Relaxed structures: GeF4

Hydrostatic pressure was applied to GeF4. The atoms and the lattice relaxed at each pressure.

GeF4 (I-43m), relaxed in vdW-DF3-opt1 (Quantum ESPRESSO):
{"group": "I-43m", "cell": {"a": 5.325}, "sites": [["F", "8c", 0.1852, 0.1852, 0.1852], ["Ge", "2a", 0, 0, 0]]}

GeF4 (I-43m), relaxed in r2SCAN+rVV10 (VASP):
{"group": "I-43m", "cell": {"a": 5.212}, "sites": [["F", "8c", 0.1883, 0.1883, 0.1883], ["Ge", "2a", 0, 0, 0]]}

GeF4 (I-43m), relaxed in PBEsol+D3(BJ) (SIESTA):
{"group": "I-43m", "cell": {"a": 5.314}, "sites": [["F", "8c", 0.1866, 0.1866, 0.1866], ["Ge", "2a", 0, 0, 0]]}

GeF4 (I-43m), at 1 GPa, relaxed in rVV10 (Quantum ESPRESSO) (doubtful: two programs disagree under rVV10):
{"group": "I-43m", "cell": {"a": 5.253}, "sites": [["F", "8c", 0.1895, 0.1895, 0.1895], ["Ge", "2a", 0, 0, 0]]}

GeF4 (I-43m), at 1 GPa, relaxed in r2SCAN+D3(BJ) (our DFT code) (doubtful: two programs disagree under rVV10):
{"group": "I-43m", "cell": {"a": 5.214}, "sites": [["F", "8c", 0.1871, 0.1871, 0.1871], ["Ge", "2a", 0, 0, 0]]}

GeF4 (I-43m), at 1 GPa, relaxed in LDA (VASP):
{"group": "I-43m", "cell": {"a": 5.055}, "sites": [["F", "8c", 0.1961, 0.1961, 0.1961], ["Ge", "2a", 0, 0, 0]]}

GeF4 (I-43m), at 1 GPa, relaxed in vdW-DF3-opt1 (Quantum ESPRESSO):
{"group": "I-43m", "cell": {"a": 5.211}, "sites": [["F", "8c", 0.1892, 0.1892, 0.1892], ["Ge", "2a", 0, 0, 0]]}

GeF4 (I-43m), at 1 GPa, relaxed in r2SCAN+rVV10 (VASP):
{"group": "I-43m", "cell": {"a": 5.133}, "sites": [["F", "8c", 0.1911, 0.1911, 0.1911], ["Ge", "2a", 0, 0, 0]]}

GeF4 (I-43m), at 1 GPa, relaxed in PBEsol+D3(BJ) (SIESTA):
{"group": "I-43m", "cell": {"a": 5.205}, "sites": [["F", "8c", 0.1905, 0.1905, 0.1905], ["Ge", "2a", 0, 0, 0]]}

GeF4 (I-43m), at 2 GPa, relaxed in HSE06+D3 (VASP):
{"group": "I-43m", "cell": {"a": 5.211}, "sites": [["F", "8c", 0.187, 0.187, 0.187], ["Ge", "2a", 0, 0, 0]]}

GeF4 (I-43m), at 2 GPa, relaxed in rVV10 (Quantum ESPRESSO):
{"group": "I-43m", "cell": {"a": 5.178}, "sites": [["F", "8c", 0.1921, 0.1921, 0.1921], ["Ge", "2a", 0, 0, 0]]}

GeF4 (I-43m), at 2 GPa, relaxed in r2SCAN+D3(BJ) (our DFT code):
{"group": "I-43m", "cell": {"a": 5.137}, "sites": [["F", "8c", 0.1898, 0.1898, 0.1898], ["Ge", "2a", 0, 0, 0]]}

GeF4 (I-43m), at 2 GPa, relaxed in vdW-DF3-opt1 (Quantum ESPRESSO):
{"group": "I-43m", "cell": {"a": 5.136}, "sites": [["F", "8c", 0.1918, 0.1918, 0.1918], ["Ge", "2a", 0, 0, 0]]}

GeF4 (I-43m), at 2 GPa, relaxed in r2SCAN+rVV10 (VASP):
{"group": "I-43m", "cell": {"a": 5.069}, "sites": [["F", "8c", 0.1934, 0.1934, 0.1934], ["Ge", "2a", 0, 0, 0]]}

GeF4 (I-43m), at 2 GPa, relaxed in PBEsol+D3(BJ) (SIESTA):
{"group": "I-43m", "cell": {"a": 5.133}, "sites": [["F", "8c", 0.1931, 0.1931, 0.1931], ["Ge", "2a", 0, 0, 0]]}

GeF4 (I-43m), at 3 GPa, relaxed in HSE06+D3 (VASP):
{"group": "I-43m", "cell": {"a": 5.138}, "sites": [["F", "8c", 0.1895, 0.1895, 0.1895], ["Ge", "2a", 0, 0, 0]]}

GeF4 (I-43m), at 3 GPa, relaxed in rVV10 (Quantum ESPRESSO):
{"group": "I-43m", "cell": {"a": 5.121}, "sites": [["F", "8c", 0.1941, 0.1941, 0.1941], ["Ge", "2a", 0, 0, 0]]}

GeF4 (I-43m), at 3 GPa, relaxed in r2SCAN+D3(BJ) (our DFT code):
{"group": "I-43m", "cell": {"a": 5.078}, "sites": [["F", "8c", 0.1919, 0.1919, 0.1919], ["Ge", "2a", 0, 0, 0]]}

GeF4 (I-43m), at 3 GPa, relaxed in vdW-DF3-opt1 (Quantum ESPRESSO):
{"group": "I-43m", "cell": {"a": 5.077}, "sites": [["F", "8c", 0.1939, 0.1939, 0.1939], ["Ge", "2a", 0, 0, 0]]}

GeF4 (I-43m), at 3 GPa, relaxed in r2SCAN+rVV10 (VASP):
{"group": "I-43m", "cell": {"a": 5.02}, "sites": [["F", "8c", 0.1953, 0.1953, 0.1953], ["Ge", "2a", 0, 0, 0]]}

GeF4 (I-43m), at 3 GPa, relaxed in PBEsol+D3(BJ) (SIESTA):
{"group": "I-43m", "cell": {"a": 5.076}, "sites": [["F", "8c", 0.1951, 0.1951, 0.1951], ["Ge", "2a", 0, 0, 0]]}
